Relaxed structures: TiCoSb

Biaxial strain was applied to TiCoSb in the (111) plane. Positive strain is tensile. Indices refer to the conventional cell of the ordered crystal (F-43m). The atoms and the rest of the lattice relaxed, so that the only stress is the imposed one.

TiCoSb (F-43m), -2.4% biaxial strain in the (111) plane, relaxed in PBE (VASP):
{"group": "R3m", "cell": {"a": 4.065, "c": 10.418}, "sites": [["Co", "3a", 0, 0, 0.2522], ["Sb", "3a", 0, 0, 0.4978], ["Ti", "3a", 0, 0, 0]]}

TiCoSb (F-43m), -1.2% biaxial strain in the (111) plane, relaxed in PBE (VASP):
{"group": "R3m", "cell": {"a": 4.115, "c": 10.306}, "sites": [["Co", "3a", 0, 0, 0.7489], ["Sb", "3a", 0, 0, 0.5011], ["Ti", "3a", 0, 0, 0]]}

TiCoSb (F-43m), +1.2% biaxial strain in the (111) plane, relaxed in PBE (VASP):
{"group": "R3m", "cell": {"a": 4.215, "c": 10.103}, "sites": [["Co", "3a", 0, 0, 0.7511], ["Sb", "3a", 0, 0, 0.4989], ["Ti", "3a", 0, 0, 0]]}

TiCoSb (F-43m), +2.4% biaxial strain in the (111) plane, relaxed in PBE (VASP):
{"group": "R3m", "cell": {"a": 4.265, "c": 10.011}, "sites": [["Co", "3a", 0, 0, 0.7521], ["Sb", "3a", 0, 0, 0.4978], ["Ti", "3a", 0, 0, 0.0001]]}

TiCoSb (F-43m), +2.4% biaxial strain in the (111) plane, other dimensions held, relaxed in PBE (VASP):
{"group": "R3m", "cell": {"a": 4.265, "c": 10.201}, "sites": [["Co", "3a", 0, 0, 0.7512], ["Sb", "3a", 0, 0, 0.4989], ["Ti", "3a", 0, 0, 0.9999]]}
